Computed properties of ZrNbAl4 (P6/mmm)

This crystal was modelled from NbB2 (P6/mmm) by replacing B by Al, then replacing 50% of the Nb by Zr in an ordered pattern.

Structure relaxed by r2SCAN in our DFT code. Also run on that structure: RPA@r2SCAN (VASP). Relaxed separately: PBEsol (our DFT code) and the hybrid HISS+SOC (our DFT code).

Computing times, on virtual CPUs of a shared AMD EPYC server
Method | k-points | One run
r2SCAN (our DFT code) | 9×9×6 | 35 s on 1 CPU
r2SCAN (VASP) | 9×9×6 | not given
PBEsol (our DFT code) | 9×9×6 | 19 s on 1 CPU
mBEEF (VASP) | 9×9×6 | not given
SCAN (GPAW) | 9×9×6 | not given
HSE06 (our DFT code) | 7×7×5 | 33 s on 2 CPUs
HISS+SOC (our DFT code) | 7×7×5 | 93 s on 6 CPUs
RPA@r2SCAN (VASP) | n/a | not given
PBEsol+DMFT (w2dynamics) | 14×14×8 | not given
One run is the wall time to compute the 6-atom cell from scratch, at fixed geometry with those k-points, plus any analysis of its bands, orbitals and charges, which differs between methods. The RPA's time for a cell covers about twenty starts of its program, on the primitive cell and several k-meshes, which count as one run. DMFT's k-points and times are for primitive cells, which can have fewer atoms, and one run covers its bands and all the iterations of its loop.

A machine-learned potential finds that this structure, once disturbed, distorts and gains at least 32 meV per atom. The RPA's numerical error is about 5 meV per atom in a crystal with a clear gap and 15 in one without, or at times three times that, so it doesn't resolve smaller differences. HISS+SOC tends to make a metal's bands too wide and its moments too large, so a GGA is often nearer to measurement. HISS is a doubly range-separated hybrid on PBE, with exact exchange only at middle range. The density of states is a broadened average over interpolated bands, and can be 20% or more from the value at the Fermi level itself.

Property | Method and value
Formation energy (eV/atom) | r2SCAN gives −0.346, PBEsol gives −0.305, RPA@r2SCAN gives −0.329
Volume per atom (Å³) | r2SCAN gives 17.07, PBEsol gives 16.85, HISS+SOC gives 16.90
Density of states within 0.4 eV of E_F (states/eV per atom) | r2SCAN gives 0.71, PBEsol gives 0.73, HISS+SOC gives 0.58

It has no band gap in r2SCAN. It has none in HSE06 or HISS+SOC either. Dynamical mean-field theory (PBEsol+DMFT in w2dynamics; U = 3 eV and J = 0.48 eV on Nb d) describes the paramagnet at 600 K. Such results depend on U and J. The paramagnet is a Fermi liquid. It has a mass enhancement of 1.3 and no large unscreened d moment.

At 0 K, r2SCAN finds no imaginary vibration at the zone centre, though PBEsol finds it unstable against strain.

The crystal is hexagonal, P6/mmm (No. 191), with a = 4.434 Å, c = 6.014 Å. Its sites are Al 4h (1/3, 2/3, 0.264); Zr 1a (0, 0, 0); Nb 1b (0, 0, 1/2).